Hexagonal CrGe2 from first principles

This crystal was derived from CrSi2 (P6222) by replacing Si by Ge.

How was it computed?
The geometry is from r2SCAN (our DFT code, 500 eV cutoff) under symmetry constraints. Single-point runs followed with RPA@r2SCAN (VASP). Values from the hybrid HSE06 (our DFT code) and PBEsol (our DFT code) follow a separate relaxation.

Computing times, on virtual CPUs of a shared AMD EPYC server
Method | k-points | One run
r2SCAN (our DFT code) | 8×8×5 | 77 s on 1 CPU
PBEsol (our DFT code) | 8×8×5 | 42 s on 1 CPU
r2SCAN+rVV10 (our DFT code) | 8×8×5 | 95 s on 2 CPUs
TASK (VASP) | 8×8×5 | not given
B3LYP (our DFT code) | 4×4×3 | 81 s on 1 CPU
HSE06 (our DFT code) | 8×8×5 | 63 s on 6 CPUs
RPA@r2SCAN (VASP) | n/a | not given
One run is the wall time to compute the 9-atom cell from scratch, at fixed geometry with those k-points, plus any analysis of its bands, orbitals and charges, which differs between methods. Semilocal runs correct the energies, forces and stresses of B3LYP (our DFT code) for a coarse k-mesh, and a single run's time leaves them out. The RPA's time for a cell covers about twenty starts of its program, on the primitive cell and several k-meshes, which count as one run.

The properties listed below are for a state with no moment on Cr. The RPA's numerical error is about 5 meV per atom in a crystal with a clear gap and 15 in one without, or at times three times that, so it doesn't resolve smaller differences. Its formation energies count from magnetic elements whose own energies can be 0.1 to 0.2 eV per atom off.

Where are the atoms?
{"space_group": "P6222 (No. 180)", "abc_angstrom": [4.64, 4.64, 6.568], "angles": [90, 90, 120], "sites": [["Ge", "6i", 0.1681, 0.3362, 0], ["Cr", "3c", 0.5, 0, 0]]}

What does the calculation predict?
Property | Method and value
Band gap (eV) | r2SCAN gives 0.41, HSE06 gives 1.15, PBEsol gives 0.21
Formation energy (eV/atom) | r2SCAN gives 0.250, HSE06 gives 0.453, PBEsol gives −0.004, RPA@r2SCAN gives 0.074
Volume per atom (Å³) | r2SCAN gives 13.61, HSE06 gives 13.36, PBEsol gives 13.47
Bulk modulus (GPa) | PBEsol gives 162
Harmonic-mean electron mass (m_e) | HSE06 gives 1.208
Harmonic-mean hole mass (m_e) | r2SCAN gives 1.36, HSE06 gives 1.68

In r2SCAN the valence edge is mainly Cr d; the conduction edge is mainly Cr d.

What is known of its stability?
At 0 K, r2SCAN finds no imaginary vibration at the zone centre. In r2SCAN it is unstable against its elements.